Crystal record: NbV2Ge2Si4 (Fmm2)

NbV2Ge2Si4 was modelled from NbW2Ge2Si4 (Fmm2; itself made from WSi2 by substitution) by replacing W by V.

Structure relaxed by r2SCAN in a DFT program. Relaxed separately: the hybrid HSE06, PBEsol and the machine-learned potential PET-OMAD-S.

Computing times, on virtual CPUs of a shared AMD EPYC server
Method | k-points | One run
r2SCAN | 9×9×9 | 2.2 min on 1 CPU
PBEsol | 9×9×9 | 95 s on 1 CPU
HSE06 | 9×9×9 | 1.8 min on 12 CPUs
PET-OMAD-S | n/a | under 1 s on 1 CPU
One run is the wall time to compute the 9-atom cell from scratch, at fixed geometry with those k-points, plus any analysis of its bands, orbitals and charges, which differs between methods.

HSE06 tends to make a metal's bands too wide and its moments too large, so a GGA is often nearer to measurement. The density of states is a broadened average over interpolated bands, and can be 20% or more from the value at the Fermi level itself.

The crystal is orthorhombic (Fmm2). Its primitive cell in extended XYZ format, in Å:
9
Lattice="4.0137 -2.2839 0 4.0137 2.2839 0 0 2.2839 6.8393" pbc="T T T"
Si 5.323 0 0.012
Si 2.704 0 0.012
Si 5.323 0 4.595
Si 2.704 0 4.595
Ge 1.336 0 2.238
Ge 6.691 0 2.238
Nb 4.014 2.284 4.571
V 4.014 0 6.822
V 4.014 0 2.274

Formation energy (eV/atom): r2SCAN gives −0.264, HSE06 gives −0.327, PBEsol gives −0.406, PET-OMAD-S gives −0.411
Volume per atom (Å³): r2SCAN gives 13.93, HSE06 gives 13.78, PBEsol gives 13.79, PET-OMAD-S gives 13.76
Bulk modulus (GPa): r2SCAN gives 167, PBEsol gives 170, PET-OMAD-S gives 160
Density of states at E_F (states/eV per atom): r2SCAN gives 0.37, HSE06 gives 0.30, PBEsol gives 0.39
Shear modulus (GPa): r2SCAN gives 128, PBEsol gives 127, PET-OMAD-S gives 108
Debye temperature from elasticity (K): r2SCAN gives 632, PBEsol gives 628, PET-OMAD-S gives 581
Highest phonon at Γ (cm⁻¹): PBEsol gives 364, PET-OMAD-S gives 359

It has no band gap in r2SCAN. It has none in HSE06 either.

At 0 K, PBEsol finds no imaginary vibration at the zone centre.